Crystal record: CaCuFe4O8 (R3m)

This crystal was derived from CaZnFe4O8 (R3m; itself made from MgZnFe4O8 by substitution) by replacing Zn by Cu.

How was it computed?
The geometry is from PBE (VASP, 520 eV cutoff) under symmetry constraints. Single-point runs followed with local-orbital PBE+U (GPAW; U = 5.0 eV on Cu 3d, U = 4.0 eV on Fe 3d).

Computing times, on virtual CPUs of a shared server
Method | k-points | One run
PBE (VASP) | 7×7×7 | not given
PBE+U (GPAW) | 7×7×7 | 49 min on 2 CPUs
One run is the wall time to compute the 14-atom cell from scratch, at fixed geometry with those k-points, plus any analysis of its bands, orbitals and charges, which differs between methods.

PBE often misses the gap of magnetic compounds like this one. Bulk CaCuFe4O8 was computed with one antiparallel order, which can lower its symmetry. At its relaxed geometry under PBE, the parallel order ends about 180 meV per magnetic atom higher, and no other order was tried.

What does the calculation predict?
Property | PBE | PBE+U
Formation energy (eV/atom) | −1.366 | n/a
Spin moment per atom (μB) | 0.37 | 0.64
Volume per atom (Å³) | 10.97 | n/a

It has no band gap in PBE, and the states at the Fermi level are mainly Fe d.

What is known of its stability?
At 0 K, the machine-learned potential PET-OMat-S finds no imaginary vibration at the zone centre.

Where are the atoms?
The crystal is trigonal (R3m). Its primitive cell in POSCAR format:
CaCuFe4O8
1.0
-1.6801 -5.2361 -2.9101
3.3603 -5.2361 0
-1.6801 -5.2361 2.9101
O Ca Fe Cu
8 1 4 1
Direct
0.1207 0.1207 0.1207
0.5846 0.1146 0.1146
0.1146 0.5846 0.1146
0.1146 0.1146 0.5846
0.638 0.638 0.638
0.1571 0.6355 0.6355
0.6355 0.1571 0.6355
0.6355 0.6355 0.1571
0.3744 0.3744 0.3744
0.8841 0.3685 0.3685
0.3685 0.8841 0.3685
0.3685 0.3685 0.8841
0.7568 0.7568 0.7568
0.9971 0.9971 0.9971